Relaxed structures: Na3H6VO7

One point defect at a time was put into Na3H6VO7: O vacancy (4-fold site); Na vacancy. The perfect cell has 34 atoms. Its lattice was held, and the atoms relaxed.

Na3H6VO7 (R3), relaxed in PBE (VASP):
{"group": "R3", "cell": {"a": 8.596, "c": 7.839}, "sites": [["H", "9b", 0.0185, 0.6781, 0.5964], ["H", "9b", 0.0354, 0.8327, 0.7165], ["Na", "9b", 0.0162, 0.2283, 0.4066], ["O", "3a", 0, 0, 0.2158], ["O", "9b", 0.0905, 0.2166, 0.9149], ["O", "9b", 0.1238, 0.6875, 0.2728], ["V", "3a", 0, 0, 0.9975]]}

A neutral O vacancy (4-fold site) in Na3H6VO7 (R3), 34-atom cell, relaxed in PBE (VASP):
{"group": "R3", "cell": {"a": 8.596, "c": 15.678}, "sites": [["H", "9b", 0.0051, 0.324, 0.4639], ["H", "9b", 0.0059, 0.3483, 0.6317], ["H", "9b", 0.1619, 0.4621, 0.5231], ["H", "9b", 0.1659, 0.464, 0.0247], ["Na", "9b", 0.1055, 0.6842, 0.8765], ["Na", "9b", 0.1222, 0.684, 0.3724], ["O", "3a", 0, 0, 0.6084], ["O", "9b", 0.0213, 0.2301, 0.3028], ["O", "9b", 0.0245, 0.2361, 0.8021], ["O", "9b", 0.1998, 0.7591, 0.6238], ["O", "9b", 0.2063, 0.7567, 0.1247], ["V", "3a", 0, 0, 0.4994], ["V", "3a", 0, 0, 0.9822]]}

A neutral Na vacancy in Na3H6VO7 (R3), 34-atom cell, spin-polarized, relaxed in PBE (VASP):
33
Lattice="0 -4.9628 -5.2259 4.2979 -2.4814 5.2259 -4.2979 -2.4814 5.2259" pbc="T T T"
O -0.092 -4.982 -3.57
Na -0.751 -3.272 -2.075
Na -0.942 -6.5 -1.962
O -1.87 -4.73 -0.493
O 0.965 -3.331 -0.455
O 0.684 -6.85 -0.377
H 0.984 -6.257 0.361
H -1.55 -5.142 0.359
H 0.474 -3.36 0.413
O -1.28 -5.884 1.908
O 1.493 -5.592 1.948
O -0.201 -3.337 1.994
H 1.501 -2.621 2.032
O 2.484 -2.498 2.025
H 1.377 -7.412 2.064
H -2.742 -4.923 2.054
O -3.459 -4.227 2.107
O 1.165 -8.378 2.184
V 0.015 -4.953 2.588
H 2.752 -2.793 2.938
H 0.645 -8.4 3.046
H -3.246 -3.756 2.956
O -0.013 -4.982 4.308
O 3.005 -3.41 4.518
O -0.047 -8.307 4.565
O -2.783 -3.139 4.601
H 1.479 -7.533 4.676
H -3.042 -4.861 4.708
H 1.48 -2.447 4.656
Na -1.257 -6.631 5.573
Na 1.841 -5.061 5.822
Na -0.984 -3.133 6.148
V 0.021 -4.953 10.398
